Relaxed structures: Nb4Te3SSe4

A uniaxial stress strained a sheet of Nb4Te3SSe4 along a shortest lattice vector. Positive strain is tensile. The atoms and the rest of the lattice relaxed, so that the only stress is the imposed one.

A sheet of Nb4Te3SSe4, +0.8% uniaxial strain along a shortest lattice vector, relaxed in LDA (GPAW):
12
Lattice="6.932 0 0 -3.466 5.9536 0 0 0 16.4071" pbc="T T F"
Te 3.482 0.004 6.318
Te 6.916 0.004 6.318
Te 5.199 2.953 6.32
S 1.733 2.972 6.774
Nb 0.061 2.018 8.226
Nb 3.405 2.018 8.226
Nb 1.733 4.894 8.226
Nb -1.733 4.96 8.219
Se 5.199 0.998 9.786
Se 1.733 0.986 9.863
Se -0.01 3.98 9.859
Se 3.476 3.98 9.859

A sheet of Nb4Te3SSe4, +1.6% uniaxial strain along a shortest lattice vector, relaxed in LDA (GPAW):
12
Lattice="6.987 0 0 -3.4935 5.9457 0 0 0 16.4071" pbc="T T F"
Te 5.24 2.944 6.327
Te 0.017 5.943 6.323
Te 3.476 5.943 6.323
S 1.747 2.962 6.776
Nb 0.066 2.016 8.227
Nb 3.428 2.016 8.227
Nb 1.747 4.886 8.228
Nb -1.747 4.953 8.219
Se 5.24 1.004 9.777
Se 1.747 0.99 9.862
Se -0.01 3.981 9.853
Se 3.504 3.981 9.853

A sheet of Nb4Te3SSe4, +3.2% uniaxial strain along a shortest lattice vector, relaxed in LDA (GPAW):
12
Lattice="7.097 0 0 -3.5485 5.9249 0 0 0 16.4071" pbc="T T F"
Te 5.323 2.921 6.339
Te 0.018 5.909 6.334
Te 3.531 5.909 6.334
S 1.774 2.938 6.783
Nb 0.072 2.009 8.227
Nb 3.476 2.009 8.227
Nb -1.774 4.936 8.219
Nb 1.774 4.867 8.231
Se 5.323 1.016 9.762
Se -0.011 3.981 9.84
Se 3.559 3.981 9.84
Se 1.774 0.999 9.855

A sheet of Nb4Te3SSe4, +3.2% uniaxial strain along a shortest lattice vector, other dimensions held, relaxed in LDA (GPAW):
12
Lattice="7.097 0 0 -3.5485 5.9556 0 0 0 16.4071" pbc="T T F"
Te 5.323 2.939 6.343
Te 0.018 5.943 6.339
Te 3.53 5.943 6.339
S 1.774 2.956 6.785
Nb 0.074 2.022 8.228
Nb 3.475 2.022 8.228
Nb 1.774 4.889 8.232
Nb -1.774 4.962 8.219
Se 5.323 1.017 9.755
Se -0.011 3.999 9.838
Se 3.56 3.999 9.838
Se 1.774 1 9.85
